Relaxed structures: B6N5P

In B6N5P, every P atom was replaced by As or Sb. Each began in the structure of B6N5P, and the atoms and the lattice relaxed within its symmetry.

B6N5Sb (Cm), unstable to distortion according to a learned potential, relaxed in PBE (VASP):
{"group": "Cm", "cell": {"a": 9.721, "b": 2.639, "c": 8.146, "beta": 109.84}, "sites": [["B", "2a", 0.0769, 0, 0.5131], ["B", "2a", 0.1159, 0, 0.2233], ["B", "2a", 0.2272, 0.5, 0.016], ["B", "2a", 0.2972, 0.5, 0.4766], ["B", "2a", 0.3963, 0, 0.2658], ["B", "2a", 0.4174, 0, 0.9803], ["N", "2a", 0.0197, 0.5, 0.175], ["N", "2a", 0.1988, 0, 0.4317], ["N", "2a", 0.2303, 0, 0.1246], ["N", "2a", 0.3428, 0.5, 0.9371], ["N", "2a", 0.4146, 0.5, 0.38], ["Sb", "2a", 0.0129, 0.5, 0.7266]]}
